Relaxed structures: Ge2BiGaTe5

The Ge and Bi atoms of Ge2BiGaTe5 were arranged in different patterns on the sites that they share. All patterns used one cell of 18 atoms with 6 of these sites, and the atoms and the lattice relaxed.

Ge2BiGaTe5 (P3m1), P3m1 order with 20% unlike pairs, relaxed in rev-vdW-DF2 (Quantum ESPRESSO):
{"group": "P3m1", "cell": {"a": 4.223, "c": 16.901}, "sites": [["Bi", "1a", 0, 0, 0.6765], ["Ga", "1a", 0, 0, 0.3209], ["Ge", "1b", "1/3", "2/3", 0.9055], ["Ge", "1c", "2/3", "1/3", 0.1104], ["Te", "1a", 0, 0, 0.0063], ["Te", "1b", "1/3", "2/3", 0.2065], ["Te", "1b", "1/3", "2/3", 0.5683], ["Te", "1c", "2/3", "1/3", 0.4002], ["Te", "1c", "2/3", "1/3", 0.8053]]}

Ge2BiGaTe5 (P3m1), P3m1 order with 40% unlike pairs, relaxed in rev-vdW-DF2 (Quantum ESPRESSO):
{"group": "P3m1", "cell": {"a": 4.2, "c": 17.2}, "sites": [["Bi", "1c", "2/3", "1/3", 0.8939], ["Ga", "1a", 0, 0, 0.332], ["Ge", "1a", 0, 0, 0.6586], ["Ge", "1b", "1/3", "2/3", 0.121], ["Te", "1a", 0, 0, 0.0146], ["Te", "1b", "1/3", "2/3", 0.4089], ["Te", "1b", "1/3", "2/3", 0.7826], ["Te", "1c", "2/3", "1/3", 0.2137], ["Te", "1c", "2/3", "1/3", 0.5747]]}

Ge2BiGaTe5 (P3m1), P3m1 order with 30% unlike pairs, unstable to distortion according to a learned potential, relaxed in rev-vdW-DF2 (Quantum ESPRESSO):
{"group": "P3m1", "cell": {"a": 4.211, "c": 34.11}, "sites": [["Bi", "1a", 0, 0, 0.1587], ["Bi", "1c", "2/3", "1/3", 0.5553], ["Ga", "1a", 0, 0, 0.3353], ["Ga", "1a", 0, 0, 0.838], ["Ge", "1a", 0, 0, 0.6737], ["Ge", "1b", "1/3", "2/3", 0.4413], ["Ge", "1b", "1/3", "2/3", 0.943], ["Ge", "1c", "2/3", "1/3", 0.045], ["Te", "1a", 0, 0, 0.4946], ["Te", "1a", 0, 0, 0.9951], ["Te", "1b", "1/3", "2/3", 0.0951], ["Te", "1b", "1/3", "2/3", 0.2964], ["Te", "1b", "1/3", "2/3", 0.6112], ["Te", "1b", "1/3", "2/3", 0.7989], ["Te", "1c", "2/3", "1/3", 0.2126], ["Te", "1c", "2/3", "1/3", 0.3945], ["Te", "1c", "2/3", "1/3", 0.7158], ["Te", "1c", "2/3", "1/3", 0.8954]]}

Ge2BiGaTe5 (P3m1), P3m1 order with 10% unlike pairs, relaxed in rev-vdW-DF2 (Quantum ESPRESSO):
{"group": "P3m1", "cell": {"a": 4.19, "c": 34.473}, "sites": [["Bi", "1b", "1/3", "2/3", 0.9378], ["Bi", "1c", "2/3", "1/3", 0.0628], ["Ga", "1a", 0, 0, 0.3447], ["Ga", "1a", 0, 0, 0.8204], ["Ge", "1a", 0, 0, 0.1808], ["Ge", "1a", 0, 0, 0.6567], ["Ge", "1b", "1/3", "2/3", 0.4482], ["Ge", "1c", "2/3", "1/3", 0.5511], ["Te", "1a", 0, 0, 0.0011], ["Te", "1a", 0, 0, 0.4948], ["Te", "1b", "1/3", "2/3", 0.1176], ["Te", "1b", "1/3", "2/3", 0.3046], ["Te", "1b", "1/3", "2/3", 0.5951], ["Te", "1b", "1/3", "2/3", 0.7826], ["Te", "1c", "2/3", "1/3", 0.2223], ["Te", "1c", "2/3", "1/3", 0.3979], ["Te", "1c", "2/3", "1/3", 0.6986], ["Te", "1c", "2/3", "1/3", 0.883]]}
